Relaxed structures: ZrV2

Superlattices of ZrV2 and HfV2 were built with (001) interfaces. Each has n planes of Zr and then n of Hf, and n was varied. Each stands free: its atoms and lattice relaxed, so the two kinds of layer share one in-plane lattice. The two pure crystals are given unstrained, in the same structure.

HfZrV4 (F-43m), 1 + 1 superlattice, relaxed in r2SCAN (VASP):
{"group": "F-43m", "cell": {"a": 7.311}, "sites": [["Hf", "4c", 0.25, 0.25, 0.25], ["V", "16e", 0.125, 0.125, 0.625], ["Zr", "4a", 0, 0, 0]]}

HfZrV4 (F-43m), 1 + 1 superlattice, relaxed in PBEsol (VASP):
{"group": "F-43m", "cell": {"a": 7.235}, "sites": [["Hf", "4c", 0.25, 0.25, 0.25], ["V", "16e", 0.1249, 0.1249, 0.6249], ["Zr", "4a", 0, 0, 0]]}

HfZrV4 (Pmma), 2 + 2 superlattice, relaxed in PBEsol (VASP) (doubtful: it relaxed to a cell whose proportions differ from the given one's by over 8%):
{"group": "Pmma", "cell": {"a": 5.113, "b": 5.15, "c": 7.199}, "sites": [["Hf", "2f", 0.25, 0.5, 0.3748], ["V", "2b", 0, 0.5, 0], ["V", "2c", 0, 0, 0.5], ["V", "4k", 0.25, 0.2546, 0.7439], ["Zr", "2e", 0.25, 0, 0.1249]]}
